Relaxed structures: HfZrSeTe3

In HfZrSeTe3, one Te atom in 18 (site 2 of 6) was replaced by As, Br or Sb. All runs used one cell of 36 atoms, in which the atoms and the lattice relaxed.

HfZrSeTe3 (P3m1), relaxed in PBE+D3(BJ) (GPAW):
{"group": "P3m1", "cell": {"a": 3.834, "c": 25.701}, "sites": [["Hf", "1a", 0, 0, 0.4939], ["Hf", "1a", 0, 0, 0.7522], ["Se", "1b", "1/3", "2/3", 0.4356], ["Se", "1b", "1/3", "2/3", 0.9351], ["Te", "1b", "1/3", "2/3", 0.1794], ["Te", "1b", "1/3", "2/3", 0.6817], ["Te", "1c", "2/3", "1/3", 0.0668], ["Te", "1c", "2/3", "1/3", 0.3222], ["Te", "1c", "2/3", "1/3", 0.5657], ["Te", "1c", "2/3", "1/3", 0.8227], ["Zr", "1a", 0, 0, 0.2508], ["Zr", "1a", 0, 0, 0.9939]]}

As substituting for Te (site 2 of 6) in HfZrSeTe3 (P3m1), 1 in 18, relaxed in PBE+D3(BJ) (GPAW):
{"group": "P31m", "cell": {"a": 6.626, "c": 25.62}, "sites": [["As", "1a", 0, 0, 0.8159], ["Hf", "3c", 0, 0.6666, 0.4947], ["Hf", "3c", 0, 0.6793, 0.7553], ["Se", "3c", 0, 0.332, 0.9333], ["Se", "3c", 0, 0.3332, 0.436], ["Te", "1a", 0, 0, 0.0656], ["Te", "1a", 0, 0, 0.3223], ["Te", "1a", 0, 0, 0.5671], ["Te", "2b", "1/3", "2/3", 0.0657], ["Te", "2b", "1/3", "2/3", 0.3224], ["Te", "2b", "1/3", "2/3", 0.5668], ["Te", "2b", "1/3", "2/3", 0.824], ["Te", "3c", 0, 0.3333, 0.1787], ["Te", "3c", 0, 0.3406, 0.683], ["Zr", "3c", 0, 0.6662, 0.9923], ["Zr", "3c", 0, 0.6666, 0.2505]]}

Br substituting for Te (site 2 of 6) in HfZrSeTe3 (P3m1), 1 in 18, relaxed in PBE+D3(BJ) (GPAW):
{"group": "P31m", "cell": {"a": 6.625, "c": 25.831}, "sites": [["Br", "1a", 0, 0, 0.8147], ["Hf", "3c", 0, 0.6551, 0.7521], ["Hf", "3c", 0, 0.6666, 0.4941], ["Se", "3c", 0, 0.3333, 0.935], ["Se", "3c", 0, 0.3334, 0.4361], ["Te", "1a", 0, 0, 0.0666], ["Te", "1a", 0, 0, 0.3224], ["Te", "1a", 0, 0, 0.5657], ["Te", "2b", "1/3", "2/3", 0.0665], ["Te", "2b", "1/3", "2/3", 0.3224], ["Te", "2b", "1/3", "2/3", 0.566], ["Te", "2b", "1/3", "2/3", 0.824], ["Te", "3c", 0, 0.3287, 0.6826], ["Te", "3c", 0, "1/3", 0.1797], ["Zr", "3c", 0, 0.6666, 0.9938], ["Zr", "3c", 0, 0.6667, 0.2509]]}

Sb substituting for Te (site 2 of 6) in HfZrSeTe3 (P3m1), 1 in 18, relaxed in PBE+D3(BJ) (GPAW):
{"group": "P31m", "cell": {"a": 6.621, "c": 25.708}, "sites": [["Hf", "3c", 0, 0.6666, 0.4939], ["Hf", "3c", 0, 0.6701, 0.7529], ["Sb", "1a", 0, 0, 0.8253], ["Se", "3c", 0, 0.331, 0.9342], ["Se", "3c", 0, 0.3333, 0.4354], ["Te", "1a", 0, 0, 0.0663], ["Te", "1a", 0, 0, 0.3222], ["Te", "1a", 0, 0, 0.566], ["Te", "2b", "1/3", "2/3", 0.0665], ["Te", "2b", "1/3", "2/3", 0.3222], ["Te", "2b", "1/3", "2/3", 0.5659], ["Te", "2b", "1/3", "2/3", 0.8235], ["Te", "3c", 0, 0.3333, 0.179], ["Te", "3c", 0, 0.3362, 0.6818], ["Zr", "3c", 0, 0.6659, 0.9934], ["Zr", "3c", 0, 0.6667, 0.2506]]}
